Relaxed structures from a DFT study of interstitial Cl in HfSiO4 (I41/amd)

They can include metastable forms and reference structures, such as a clean host or a free molecule. Learned potentials proposed many of the starting structures, and made any amorphous part.

A periodic cell (ClHf16O64Si16, charge +1), relaxed in HSE06:
97
Lattice="6.5812 -6.5812 5.9708 6.5812 6.5812 5.9708 -6.5812 -6.5812 5.9708" pbc="T T T"
O 1.172 -1.915 2.664
O -1.233 -1.695 2.659
Si -0.021 -1.693 3.739
Hf 3.291 1.693 3.807
O 3.229 -0.439 4.073
O 3.32 -2.873 4.162
O 0.015 -0.422 4.752
O -0.025 -2.861 4.858
Hf 0.044 -4.928 5.217
Si 3.274 -1.621 5.206
O -4.422 -4.734 5.545
O 2.111 -4.942 5.634
O -2.004 -4.791 5.566
O 4.48 1.616 5.636
O 4.542 -4.976 5.66
O 2.071 1.629 5.659
O 2.068 -1.628 6.292
O 4.493 -1.607 6.277
Si -3.19 -4.75 6.621
Si 3.313 -4.939 6.723
Hf -0.007 -1.644 6.722
Hf 6.572 -1.644 6.71
Si 3.28 1.631 6.734
Hf 6.541 4.788 6.732
O -0.026 -6.136 7.131
O 6.561 -3.741 7.104
O 6.601 0.395 7.131
O 6.523 2.783 7.1
O 0.002 -3.71 7.159
O 6.535 -6.184 7.348
Cl -4.724 -6.256 7.56
O -2.926 -6.105 7.647
O 3.29 -6.144 7.806
O -3.289 -3.704 7.83
O 3.283 -3.713 7.771
O 3.293 0.427 7.813
O 3.291 2.857 7.788
Hf -3.28 -8.388 8.209
Hf 3.275 -8.218 8.228
Si -0.023 -4.93 8.216
Hf 3.28 -1.65 8.209
Si 6.592 1.598 8.21
Si 6.507 -4.798 8.31
O -1.231 -8.252 8.625
O 1.197 -8.215 8.621
O 5.364 -1.653 8.617
O 7.785 -1.666 8.644
O 1.205 -1.631 8.645
O -1.219 -1.599 8.656
O -1.233 -4.926 9.305
O 1.185 -4.944 9.295
O 5.288 -4.862 9.329
O 5.386 1.618 9.272
O 7.811 1.64 9.277
O 7.7 -4.689 9.411
Si -0.012 -8.228 9.691
Hf 3.244 -4.936 9.712
Si -0.001 -1.622 9.731
Si 6.563 -1.64 9.714
Hf 9.879 1.616 9.721
Hf 3.315 1.666 9.673
O 3.299 -9.406 10.085
O 3.274 -6.997 10.131
O 3.306 -2.866 10.069
O 9.862 -0.438 10.134
O 9.88 -2.855 10.152
O 3.265 -0.425 10.183
O -0.015 -9.443 10.763
O -0.02 -7.021 10.77
O -0.057 -2.869 10.776
O 6.522 -2.821 10.828
O 6.57 -0.416 10.778
O 0.05 -0.435 10.861
Hf 0.014 -11.482 11.139
Si 3.282 -8.219 11.194
Hf -0.009 -4.962 11.184
Hf 6.546 -4.915 11.23
Si 3.274 -1.701 11.189
Si 9.859 -1.639 11.22
O 4.478 -4.955 11.627
O 2.053 -4.939 11.627
O 2.063 -1.918 12.244
O 2.066 -8.242 12.271
O 4.491 -8.231 12.282
O 4.475 -1.704 12.286
O 8.644 -1.638 12.283
O 11.076 -1.64 12.287
Si 3.272 -4.979 12.691
Hf 6.561 -1.637 12.688
O 6.569 -6.152 13.096
O 6.571 -3.725 13.116
O 3.267 -6.179 13.774
O 3.327 -3.795 13.804
Hf 3.282 -8.211 14.197
Si 6.58 -4.947 14.176
O 7.792 -4.95 15.249
O 5.379 -4.961 15.274

A periodic cell (ClHf16O64Si16, net moment 1 μB), relaxed in HSE06:
97
Lattice="6.5812 -6.5812 5.9708 6.5812 6.5812 5.9708 -6.5812 -6.5812 5.9708" pbc="T T T"
O -1.189 -1.667 2.68
O 1.23 -1.664 2.677
Si 0.017 -1.695 3.747
Hf 3.301 1.604 3.754
O 3.313 -0.466 4.117
O 3.271 -2.878 4.151
O 0.006 -2.901 4.822
O 0.008 -0.502 4.845
Hf -0.015 -4.959 5.232
Si 3.275 -1.657 5.216
O 2.106 1.376 5.649
O 4.487 -4.967 5.658
O -4.512 -4.913 5.653
O -2.087 -4.924 5.664
O 2.062 -4.938 5.67
O 4.512 1.624 5.666
O 2.069 -1.652 6.301
O 4.489 -1.649 6.269
Si -3.305 -4.93 6.736
Si 3.282 -4.932 6.742
Hf -0.009 -1.663 6.741
Hf 6.561 -1.632 6.716
Si 3.284 1.603 6.728
Hf 6.635 4.93 6.728
O 6.633 -6.161 7.108
O 6.609 0.457 7.111
O -0.011 -6.132 7.161
O -0.013 -3.724 7.152
O 6.503 -3.732 7.188
O 6.592 2.864 7.157
O 3.234 2.877 7.738
O -3.288 -6.151 7.802
O -3.317 -3.732 7.838
O 3.312 -3.704 7.801
O 3.301 -6.103 7.863
O 3.285 0.442 7.85
Hf -3.281 -8.239 8.217
Hf 3.337 -8.193 8.241
Si 6.559 -4.985 8.22
Si -0.005 -4.919 8.236
Hf 3.264 -1.632 8.199
Si 6.573 1.639 8.217
O 5.309 -1.389 8.503
O 1.212 -8.245 8.645
O -1.206 -1.637 8.624
O 1.204 -1.643 8.624
O 7.723 -1.632 8.615
O -1.203 -8.216 8.664
O 5.345 -5.202 9.271
O 7.779 -4.996 9.289
O -1.214 -4.95 9.307
O 1.211 -4.93 9.297
O 5.354 1.646 9.289
O 7.773 1.607 9.31
Si 6.441 -1.604 9.631
Si 0.011 -8.238 9.739
Hf 3.287 -4.942 9.713
Si 0 -1.647 9.709
Hf 3.268 1.642 9.709
Hf 9.857 1.641 9.716
O 3.295 -9.451 10.124
O 3.258 -7.032 10.146
O 3.269 -2.847 10.118
O 9.891 -0.425 10.103
O 10.097 -2.826 10.17
O 3.294 -0.424 10.158
O 5.81 -2.995 10.294
O -0.005 -9.453 10.802
O 0.024 -7.017 10.793
O 0.022 -2.859 10.784
O 6.508 -0.492 10.817
O 0.023 -0.434 10.776
Cl 7.761 -2.925 11.041
Hf -0.014 -11.533 11.212
Si 3.278 -8.249 11.214
Hf 6.505 -5.058 11.182
Hf 0.001 -4.929 11.214
Si 3.322 -1.648 11.213
Si 9.989 -1.57 11.238
O 4.467 -5.001 11.614
O 2.066 -4.921 11.617
O 2.07 -8.263 12.293
O 4.492 -8.248 12.29
O 2.112 -1.662 12.292
O 4.522 -1.643 12.317
O 11.188 -1.606 12.308
O 8.84 -1.316 12.397
Si 3.264 -4.955 12.699
Hf 6.591 -1.583 12.803
O 6.541 -6.156 13.114
O 6.45 -3.725 13.126
O 3.259 -6.165 13.771
O 3.289 -3.744 13.775
Hf 3.284 -8.232 14.206
Si 6.538 -4.937 14.19
O 5.347 -4.964 15.289
O 7.769 -4.921 15.252

A periodic cell (ClHf16O64Si16, charge -1), relaxed in HSE06:
97
Lattice="6.5812 -6.5812 5.9708 6.5812 6.5812 5.9708 -6.5812 -6.5812 5.9708" pbc="T T T"
O 0.662 0.646 1.015
O 1.184 -1.659 2.646
O -1.234 -2.305 2.799
Si -0.032 -1.777 3.735
Hf 3.294 1.626 3.716
O 3.308 -2.862 4.145
O 3.287 -0.448 4.131
O -0.09 -0.488 4.75
O 0.147 -2.894 4.897
Hf 0.019 -4.955 5.23
Si 3.295 -1.65 5.222
O -4.392 -4.798 5.518
O -2.025 -4.925 5.649
O 2.085 -4.881 5.582
O 2.081 1.605 5.635
O 4.505 1.643 5.638
O 4.5 -4.997 5.677
O 2.093 -1.621 6.309
O 4.511 -1.633 6.293
Si -3.274 -4.935 6.689
Si 3.235 -4.937 6.717
Hf 0.008 -1.658 6.708
Hf 6.581 -1.641 6.711
Si 3.287 1.626 6.709
Hf 6.632 4.9 6.711
O 0.012 -6.152 7.144
O 6.53 -3.675 7.123
O 6.581 0.421 7.125
O 6.668 2.816 7.076
O 0.024 -3.724 7.169
O -3.246 -6.161 7.758
O 2.863 -6.09 7.79
O -3.31 -3.738 7.783
O 3.313 -3.709 7.782
O 3.319 0.417 7.786
O 3.233 2.825 7.797
Cl 5.245 -6.633 7.971
Hf 3.314 -8.26 8.221
Hf -3.288 -8.234 8.203
Si 0.013 -4.942 8.226
Si 6.645 -4.908 8.185
Hf 3.301 -1.64 8.216
Si 6.605 1.638 8.198
O 1.216 -8.252 8.618
O -1.213 -8.232 8.624
O -1.215 -1.657 8.627
O 7.796 -1.652 8.62
O 1.215 -1.616 8.632
O 5.37 -1.625 8.65
O -1.217 -4.953 9.283
O 1.191 -4.883 9.341
O 7.811 -4.939 9.325
O 5.4 1.59 9.283
O 7.822 1.636 9.261
O 5.446 -4.606 9.366
Si 0.006 -8.234 9.693
Hf 3.288 -4.91 9.703
Si -0.003 -1.64 9.705
Si 6.596 -1.649 9.712
Hf 9.897 1.626 9.715
Hf 3.325 1.666 9.681
O 3.207 -9.423 10.106
O 3.33 -7.004 10.114
O 9.841 -2.888 10.082
O 3.276 -2.848 10.113
O 9.887 -0.468 10.133
O 3.296 -0.42 10.132
O 0.005 -9.438 10.772
O 0.009 -7.015 10.762
O 0.024 -2.86 10.768
O 6.653 -2.825 10.827
O -0.032 -0.446 10.807
O 6.618 -0.431 10.782
Hf 0.087 -11.506 11.202
Si 3.286 -8.223 11.187
Hf 0.009 -4.94 11.191
Hf 6.578 -4.928 11.166
Si 9.879 -1.705 11.19
Si 3.314 -1.642 11.193
O 2.1 -4.957 11.604
O 4.509 -4.946 11.614
O 11.092 -1.851 12.239
O 4.502 -8.278 12.261
O 2.08 -8.196 12.271
O 2.109 -1.687 12.273
O 4.529 -1.656 12.261
O 8.679 -1.675 12.276
Si 3.303 -4.949 12.693
Hf 6.612 -1.653 12.694
O 6.569 -6.168 13.083
O 6.583 -3.739 13.106
O 3.307 -6.165 13.767
O 3.307 -3.733 13.766
Hf 3.289 -8.244 14.173
Si 6.58 -4.962 14.171
O 7.799 -4.986 15.24
O 5.373 -4.956 15.253

A periodic cell (ClHf16O64Si16, charge -2, net moment 1 μB), relaxed in HSE06:
97
Lattice="6.5812 -6.5812 5.9708 6.5812 6.5812 5.9708 -6.5812 -6.5812 5.9708" pbc="T T T"
O -1.201 -2.224 2.737
O 1.207 -1.632 2.67
Si -0.029 -1.741 3.731
Hf 3.309 1.619 3.721
O 3.316 -2.869 4.136
O 3.301 -0.453 4.14
O -0.076 -0.471 4.77
O 0.112 -2.879 4.881
Hf 0.019 -4.942 5.218
Si 3.299 -1.663 5.219
O -4.405 -4.833 5.543
O -2.029 -4.928 5.642
O 2.084 -4.851 5.557
O 2.098 1.606 5.635
O 4.52 1.62 5.634
O 4.491 -5.039 5.668
O 4.51 -1.662 6.298
O 2.094 -1.647 6.302
Si 3.221 -4.991 6.707
Si -3.266 -4.94 6.692
Hf 6.582 -1.652 6.716
Hf 0.005 -1.65 6.703
Si 3.307 1.605 6.708
Hf 6.603 4.986 6.757
O 7.14 -6.019 6.979
O -0.007 -6.143 7.132
O 6.576 -3.702 7.105
O 6.586 0.41 7.137
O 6.665 2.824 7.073
O 0.029 -3.723 7.157
O 2.738 -6.163 7.7
O -3.245 -6.165 7.757
O 3.33 -3.756 7.769
O -3.288 -3.741 7.783
O 3.316 0.389 7.781
O 3.274 2.801 7.79
Hf 3.288 -8.255 8.206
Hf -3.293 -8.24 8.188
Cl 5.098 -6.445 8.205
Si 0.03 -4.939 8.224
Si 6.622 -4.922 8.204
Hf 3.304 -1.674 8.22
Si 6.604 1.649 8.184
O 1.182 -8.27 8.618
O -1.23 -8.227 8.628
O -1.212 -1.653 8.612
O 7.802 -1.67 8.626
O 1.217 -1.64 8.622
O 5.379 -1.627 8.651
O -1.208 -4.958 9.273
O 7.841 -4.967 9.304
O 1.205 -4.878 9.336
O 5.4 1.611 9.276
O 7.82 1.648 9.252
O 5.524 -4.402 9.429
Si -0.014 -8.237 9.7
Hf 3.367 -4.942 9.654
Si -0.001 -1.653 9.698
Si 6.603 -1.647 9.718
Hf 9.893 1.625 9.702
Hf 3.323 1.655 9.678
O 3.235 -9.451 10.114
O 3.245 -7.03 10.125
O 9.887 -2.886 10.096
O 3.279 -2.845 10.1
O 9.856 -0.467 10.122
O 3.298 -0.425 10.129
O -0.014 -9.446 10.773
O 0.001 -7.023 10.774
O -0.013 -2.862 10.76
O -0.019 -0.436 10.763
O 6.616 -0.41 10.768
O 6.711 -2.786 10.867
Hf 0.073 -11.528 11.211
Si 3.272 -8.241 11.185
Hf 0.042 -4.922 11.191
Hf 6.595 -4.89 11.169
Si 3.31 -1.653 11.189
Si 9.883 -1.69 11.194
O 2.101 -4.974 11.619
O 4.527 -4.982 11.617
O 4.537 -1.664 12.25
O 4.496 -8.269 12.257
O 2.076 -8.238 12.283
O 2.117 -1.683 12.279
O 8.674 -1.727 12.266
O 11.095 -1.716 12.255
Si 3.31 -4.964 12.682
Hf 6.616 -1.64 12.702
O 6.589 -6.17 13.099
O 6.576 -3.739 13.109
O 3.31 -6.175 13.767
O 3.323 -3.744 13.756
Hf 3.293 -8.25 14.173
Si 6.584 -4.959 14.175
O 7.805 -4.968 15.241
O 5.374 -4.955 15.252

A periodic cell (ClHf16O64Si16, charge -3), relaxed in HSE06:
97
Lattice="6.5812 -6.5812 5.9708 6.5812 6.5812 5.9708 -6.5812 -6.5812 5.9708" pbc="T T T"
O -1.237 -1.657 2.641
O 1.187 -1.678 2.654
Si -0.024 -1.659 3.709
Hf 3.214 1.604 3.776
O 3.302 -2.896 4.126
O 3.252 -0.46 4.184
O -0.015 -2.892 4.737
O -0.021 -0.454 4.797
Hf 0.012 -4.951 5.154
Si 3.291 -1.702 5.225
O -2.093 -4.888 5.42
O 4.547 -4.939 5.638
O -4.417 -4.957 5.665
O 2.11 -4.962 5.657
O 2.048 1.603 5.685
O 4.468 1.595 5.695
O 2.06 -1.766 6.257
O 4.513 -1.695 6.268
Si 3.338 -4.946 6.725
Hf -0.04 -1.651 6.689
Hf 6.563 -1.671 6.711
Hf 6.556 4.898 6.689
Si -3.086 -4.936 6.809
Si 3.265 1.61 6.761
O -0.205 -6.157 7.005
O -0.114 -3.733 7.03
O 6.622 -6.184 7.12
O 6.611 -3.759 7.134
O 6.633 0.42 7.106
O 6.594 2.837 7.153
O -3.546 -6.195 7.838
O 3.418 -6.168 7.775
Si -1.029 -4.915 7.764
O -3.566 -3.683 7.833
O 3.351 -3.731 7.809
O 3.291 0.389 7.804
O 3.257 2.847 7.794
Hf -3.333 -8.224 8.166
Hf 3.26 -8.215 8.221
Si 6.643 -4.978 8.189
Si 6.618 1.609 8.196
Hf 3.167 -1.685 8.315
O 1.087 -1.206 8.322
O 5.396 -1.608 8.543
O -1.244 -8.21 8.626
O 1.179 -8.191 8.62
O 7.809 -1.649 8.629
O -1.14 -1.811 8.669
Cl 1.21 -5.135 9.079
O 5.387 1.607 9.214
O 5.439 -5.037 9.27
O 7.774 -4.958 9.34
O 7.828 1.607 9.274
O -1.3 -4.965 9.389
Si -0.028 -8.234 9.7
Si 0.266 -1.759 9.698
Si 6.563 -1.67 9.663
Hf 3.29 1.593 9.718
Hf 9.913 1.623 9.714
Hf 3.488 -4.868 9.765
O 1.871 -2.383 9.979
O 3.239 -9.425 10.09
O 3.346 -7.008 10.133
O 3.344 -0.468 10.131
O 9.895 -0.463 10.134
O 4.001 -2.944 10.2
O 9.823 -2.896 10.185
O 0.011 -9.48 10.744
O 6.562 -0.454 10.728
O -0.063 -7.047 10.803
O 6.623 -2.869 10.769
O 0.083 -0.497 10.783
O -0.258 -2.9 10.851
Si 3.155 -1.82 11.091
Hf 0.108 -11.579 11.197
Si 3.26 -8.234 11.19
Hf -0.071 -4.927 11.238
Hf 6.575 -4.935 11.209
Si 9.841 -1.66 11.225
O 2.098 -4.893 11.613
O 4.525 -5.029 11.658
O 2.041 -8.195 12.242
O 4.458 -8.281 12.289
O 2.057 -1.77 12.338
O 11.037 -1.652 12.309
O 4.4 -1.631 12.288
O 8.613 -1.608 12.282
Hf 6.476 -1.617 12.647
Si 3.285 -4.982 12.709
O 6.46 -6.083 13.024
O 6.569 -3.694 13.128
O 3.287 -6.198 13.776
O 3.327 -3.779 13.786
Hf 3.334 -8.288 14.223
Si 6.563 -4.944 14.166
O 7.787 -4.964 15.237
O 5.38 -4.984 15.265

A periodic cell (ClHf16O64Si16, charge +3, net moment 2 μB), relaxed in HSE06:
97
Lattice="6.5812 -6.5812 5.9708 6.5812 6.5812 5.9708 -6.5812 -6.5812 5.9708" pbc="T T T"
O -1.208 -1.697 2.635
O 1.224 -1.735 2.664
Si -0.043 -1.64 3.755
Hf 3.331 1.714 3.819
O 3.267 -0.43 4.07
O 3.341 -2.859 4.16
O 0.02 -2.842 4.814
O -0.009 -0.387 4.757
Hf 0.053 -4.927 5.21
Si 3.288 -1.607 5.211
O 4.525 -4.963 5.647
O 2.104 -4.932 5.635
O -2.011 -4.815 5.57
O 2.081 1.65 5.63
O 4.499 1.657 5.642
O -4.468 -4.825 5.656
O 2.075 -1.612 6.284
O 4.503 -1.592 6.28
Si -3.165 -4.759 6.639
Si 3.303 -4.925 6.724
Hf 0.006 -1.636 6.737
Hf 6.581 -1.619 6.715
Si 3.28 1.654 6.723
Hf 6.43 4.768 6.662
O -0.022 -6.131 7.118
O 0.003 -3.704 7.142
O 6.526 -3.726 7.081
O 6.6 0.421 7.121
O 6.581 2.817 7.114
O 6.428 -6.175 7.313
Cl -4.937 -6.355 7.461
O -3.137 -6.177 7.611
O 3.312 -6.131 7.807
O -3.235 -3.727 7.844
O 3.288 -3.704 7.782
O 3.286 0.448 7.8
O 3.288 2.875 7.784
Hf 3.266 -8.203 8.227
Si -0.012 -4.925 8.2
Hf 3.286 -1.637 8.188
Si 6.595 1.611 8.209
Hf -3.14 -8.394 8.264
Si 6.456 -4.757 8.287
O -1.171 -8.222 8.628
O 1.227 -8.198 8.616
O 5.362 -1.653 8.623
O 7.789 -1.66 8.62
O -1.212 -1.592 8.644
O 1.216 -1.612 8.641
O -1.234 -4.962 9.278
O 1.187 -4.932 9.29
O 7.758 -4.823 9.271
O 5.384 1.639 9.263
O 7.808 1.659 9.279
O 5.301 -4.815 9.354
Hf 3.323 1.671 9.646
Si 0.043 -8.206 9.703
Hf 3.238 -4.927 9.714
Si 0.003 -1.607 9.713
Si 6.578 -1.636 9.698
Hf 9.866 1.615 9.721
O 3.281 -9.424 10.108
O 3.298 -7.003 10.123
O 3.272 -2.842 10.111
O 9.859 -2.841 10.136
O 9.855 -0.426 10.117
O 3.3 -0.387 10.168
O 0.013 -9.422 10.76
O 0.017 -7.008 10.779
O -0.05 -2.859 10.765
O 6.59 -2.842 10.788
O 6.574 -0.421 10.772
O 0.024 -0.43 10.855
Hf -0.042 -11.449 11.106
Si 3.294 -8.217 11.197
Hf 0.006 -4.966 11.175
Hf 6.549 -4.91 11.249
Si 3.336 -1.64 11.17
Si 9.829 -1.624 11.193
O 2.064 -4.923 11.617
O 4.488 -4.943 11.632
O 2.084 -8.241 12.276
O 4.509 -8.235 12.273
O 2.067 -1.736 12.26
O 4.499 -1.696 12.289
O 8.645 -1.616 12.28
O 11.043 -1.64 12.267
Si 3.277 -4.971 12.687
Hf 6.607 -1.622 12.667
O 6.587 -6.133 13.096
O 6.585 -3.706 13.111
O 3.273 -6.16 13.775
O 3.291 -3.764 13.781
Hf 3.291 -8.2 14.182
Si 6.592 -4.927 14.172
O 5.374 -4.924 15.253
O 7.791 -4.931 15.266

A periodic cell (ClHf16O64Si16, charge +5), relaxed in DD-RSH-CAM:
97
Lattice="6.5812 -6.5812 5.9708 6.5812 6.5812 5.9708 -6.5812 -6.5812 5.9708" pbc="T T T"
O -1.217 -1.869 2.626
O 1.174 -1.667 2.599
Si 0.002 -1.714 3.71
Hf 3.366 1.549 3.845
O 3.226 -2.876 4.127
O 3.271 -0.477 4.152
O -0.061 -0.382 4.639
O 0.043 -2.85 4.84
Hf 0.012 -4.948 5.224
Si 3.242 -1.687 5.21
O -4.526 -5.113 5.616
O 4.575 -4.756 5.609
O 2.13 -5.019 5.662
O -2.095 -4.887 5.671
O 2.117 1.577 5.671
O 4.514 1.571 5.67
O 4.457 -1.724 6.27
O 2.06 -1.646 6.302
Hf 6.496 -1.591 6.549
Si 3.354 -4.744 6.612
Si -3.326 -5.032 6.669
Hf 0.018 -1.678 6.724
Si 3.311 1.556 6.743
Hf 6.593 4.722 6.69
O 6.842 -3.665 7.001
O -0.016 -6.142 7.096
O 0.008 -3.734 7.139
O 6.579 2.744 7.106
O 6.617 0.37 7.156
O 6.218 -6.144 7.298
O 3.828 -6.123 7.689
O -3.692 -3.71 7.672
O -3.275 -6.104 7.846
O 3.169 -3.771 7.841
O 3.326 0.381 7.816
O 3.295 2.756 7.814
Hf 3.24 -8.453 8.18
Hf -3.297 -8.232 8.197
Si -0.038 -4.951 8.182
Si 7.881 -3.645 8.187
Hf 3.269 -1.64 8.217
Si 6.596 1.574 8.231
Cl 5.27 -6.057 8.37
O -1.215 -8.22 8.573
O 1.209 -8.184 8.573
O 5.391 -1.674 8.561
O -1.167 -1.634 8.625
O 7.797 -2.059 8.698
O 1.217 -1.618 8.652
O 5.25 -4.747 8.983
O 1.161 -5.017 9.28
O -1.235 -4.901 9.262
O 7.849 -4.727 9.339
O 5.396 1.615 9.309
O 7.809 1.621 9.289
Si -0.011 -8.201 9.623
Si 6.478 -1.707 9.725
Si 0.026 -1.62 9.736
Hf 3.318 1.602 9.714
Hf 9.886 1.661 9.663
Hf 3.071 -4.823 9.852
O 3.323 -6.99 10.03
O 3.22 -9.435 10.132
O 9.937 -2.884 10.06
O 3.272 -2.83 10.145
O 9.897 -0.458 10.092
O 3.329 -0.445 10.111
O 0.007 -9.405 10.686
O -0.058 -7.008 10.722
O 6.63 -0.478 10.725
O 0.033 -2.884 10.76
O 6.438 -2.908 10.783
O -0.019 -0.445 10.855
Hf 0.041 -11.455 11.054
Si 3.271 -8.178 11.166
Hf -0.032 -4.963 11.193
Si 9.897 -1.691 11.16
Si 3.285 -1.612 11.212
Hf 6.654 -4.943 11.27
O 4.489 -4.931 11.545
O 2.068 -4.908 11.653
O 8.691 -1.686 12.25
O 4.491 -8.22 12.256
O 2.078 -8.105 12.268
O 11.085 -1.732 12.263
O 2.074 -1.627 12.274
O 4.487 -1.606 12.273
Si 3.336 -4.905 12.681
Hf 6.564 -1.646 12.667
O 6.592 -6.155 13.061
O 6.623 -3.748 13.087
O 3.329 -6.108 13.756
O 3.327 -3.716 13.751
Si 6.603 -4.958 14.149
Hf 3.442 -8.091 14.159
O 5.399 -4.961 15.22
O 7.804 -4.952 15.228

A periodic cell (ClHf16O64Si16, charge +4, net moment 1 μB), relaxed in DD-RSH-CAM:
97
Lattice="6.5812 -6.5812 5.9708 6.5812 6.5812 5.9708 -6.5812 -6.5812 5.9708" pbc="T T T"
O -1.187 -1.814 2.634
O 1.192 -1.669 2.61
Si 0.027 -1.72 3.727
Hf 3.369 1.541 3.862
O 3.268 -2.876 4.117
O 3.266 -0.481 4.153
O -0.011 -0.423 4.722
O 0.039 -2.871 4.832
Hf 0.009 -4.948 5.21
Si 3.251 -1.696 5.209
O -4.544 -5.102 5.616
O 2.089 -4.947 5.6
O -2.107 -4.895 5.665
O 4.532 -4.914 5.689
O 2.119 1.601 5.685
O 4.519 1.584 5.674
O 2.068 -1.655 6.297
O 4.465 -1.695 6.267
Hf 6.493 -1.581 6.549
Si -3.337 -5.042 6.661
Si 3.263 -4.921 6.692
Hf 0.028 -1.673 6.714
Hf 6.596 4.73 6.676
Si 3.318 1.604 6.76
O 6.846 -3.641 7.015
O -0.022 -6.14 7.093
O -0.015 -3.729 7.133
O 6.618 0.38 7.14
O 6.58 2.757 7.098
O 6.453 -6.125 7.25
O -3.681 -3.714 7.674
O -3.288 -6.115 7.837
O 3.259 -6.148 7.769
O 3.203 -3.749 7.8
O 3.315 0.407 7.818
O 3.306 2.814 7.813
Hf 3.244 -8.303 8.188
Hf -3.292 -8.25 8.176
Si -0.053 -4.945 8.174
Si 7.899 -3.631 8.192
Hf 3.278 -1.657 8.21
Si 6.587 1.582 8.216
Cl 5.614 -6.039 8.452
O -1.221 -8.215 8.569
O 1.193 -8.204 8.578
O 5.41 -1.662 8.558
O -1.163 -1.62 8.624
O 1.217 -1.625 8.639
O 7.814 -2.052 8.719
O 5.356 -4.702 8.993
O 1.128 -4.974 9.283
O -1.251 -4.909 9.252
O 7.865 -4.719 9.345
O 5.39 1.617 9.295
O 7.802 1.619 9.26
Si -0.023 -8.211 9.626
Hf 3.089 -4.904 9.706
Si 6.487 -1.704 9.73
Si 0.033 -1.62 9.726
Hf 3.302 1.622 9.701
Hf 9.861 1.66 9.685
O 3.223 -9.434 10.135
O 3.349 -7.012 10.078
O 3.286 -2.863 10.11
O 9.963 -2.881 10.067
O 3.324 -0.457 10.103
O 9.871 -0.461 10.084
O -0.03 -9.41 10.697
O -0.051 -7.01 10.714
O 6.63 -0.472 10.723
O 0.013 -2.876 10.756
O 6.448 -2.901 10.793
O -0.006 -0.446 10.842
Hf -0.006 -11.466 11.093
Si 3.276 -8.205 11.188
Hf -0.005 -4.955 11.183
Si 9.893 -1.685 11.164
Si 3.289 -1.649 11.182
Hf 6.647 -4.929 11.304
O 4.509 -4.946 11.515
O 2.081 -4.94 11.597
O 8.67 -1.719 12.224
O 4.496 -8.245 12.273
O 2.078 -8.121 12.283
O 2.077 -1.652 12.254
O 11.085 -1.661 12.267
O 4.487 -1.622 12.255
Si 3.334 -4.914 12.634
Hf 6.57 -1.639 12.666
O 6.58 -6.147 13.089
O 6.596 -3.747 13.103
O 3.337 -6.108 13.735
O 3.321 -3.727 13.718
Hf 3.447 -8.08 14.161
Si 6.582 -4.951 14.176
O 5.378 -4.951 15.249
O 7.782 -4.942 15.246

A periodic cell (ClHf16O64Si16, charge +3), relaxed in DD-RSH-CAM:
97
Lattice="6.5812 -6.5812 5.9708 6.5812 6.5812 5.9708 -6.5812 -6.5812 5.9708" pbc="T T T"
O 1.048 0.727 2.227
O -1.216 -1.834 2.649
O 1.184 -1.79 2.611
Si -0.006 -1.734 3.704
Hf 3.389 1.643 3.721
O 3.261 -0.451 4.127
O 3.312 -2.859 4.152
O -0.01 -0.458 4.713
O 0.015 -2.876 4.835
Hf -0.017 -4.912 5.244
Si 3.296 -1.648 5.223
O 4.52 -4.953 5.636
O -2.115 -4.929 5.621
O 2.083 -4.949 5.635
O 2.054 1.603 5.562
O 4.474 1.628 5.618
O -4.554 -4.998 5.654
O 2.076 -1.653 6.292
O 4.498 -1.626 6.312
Hf 6.632 -1.588 6.594
Si -3.312 -4.958 6.707
Si 3.291 -4.947 6.707
Hf 0.002 -1.679 6.718
Si 3.244 1.612 6.679
Hf 6.608 4.659 6.667
O -0.017 -6.128 7.149
O -0.009 -3.729 7.137
O 6.489 0.375 7.15
O 6.58 2.725 7.105
O 6.551 -3.575 7.201
Cl 6.211 -6.103 7.413
O -3.171 -6.157 7.791
O 3.312 -6.161 7.779
O -3.332 -3.754 7.79
O 3.288 -3.737 7.778
O 3.262 0.414 7.767
O 3.254 2.816 7.756
Hf -3.294 -8.26 8.212
Hf 3.305 -8.272 8.192
Si -0.004 -4.921 8.209
Hf 3.214 -1.665 8.194
Si 6.558 1.563 8.229
O -1.197 -8.233 8.615
O 1.206 -8.22 8.608
O -1.192 -1.649 8.625
O 1.194 -1.637 8.62
O 7.839 -1.441 8.557
O 5.477 -1.973 8.701
Si 6.206 -3.626 8.763
O 7.607 -4.818 9.122
O -1.194 -4.922 9.298
O 1.184 -4.949 9.285
O 5.362 1.595 9.296
O 7.757 1.581 9.297
O 5.244 -4.708 9.399
Si 0.008 -8.224 9.674
Hf 3.208 -4.967 9.729
Si -0.001 -1.628 9.709
Si 6.739 -1.499 9.687
Hf 3.286 1.622 9.677
Hf 9.846 1.628 9.701
O 3.271 -9.466 10.097
O 3.334 -7.053 10.088
O 3.223 -2.874 10.118
O 9.869 -2.863 10.096
O 3.349 -0.475 10.086
O 9.894 -0.451 10.127
O 6.819 -3.025 10.295
O 0.018 -9.421 10.745
O 0.003 -7.016 10.735
O 0.015 -2.882 10.751
O 0.001 -0.444 10.805
O 6.565 -0.483 10.853
Hf -0.005 -11.466 11.048
Si 3.319 -8.256 11.165
Hf -0.018 -4.973 11.176
Si 3.309 -1.669 11.184
Si 9.878 -1.664 11.186
Hf 6.51 -5.072 11.258
O 2.048 -4.992 11.627
O 4.467 -4.983 11.657
O 2.107 -8.229 12.225
O 4.541 -1.726 12.232
O 8.641 -1.684 12.233
O 4.517 -8.25 12.253
O 11.093 -1.678 12.265
O 2.099 -1.628 12.269
Si 3.253 -4.964 12.709
Hf 6.585 -1.587 12.785
O 6.575 -3.73 13.006
O 6.564 -6.152 13.086
O 3.287 -6.156 13.785
O 3.242 -3.749 13.768
Si 6.567 -4.911 14.125
Hf 3.341 -8.226 14.159
O 5.374 -4.898 15.211
O 7.765 -4.918 15.208
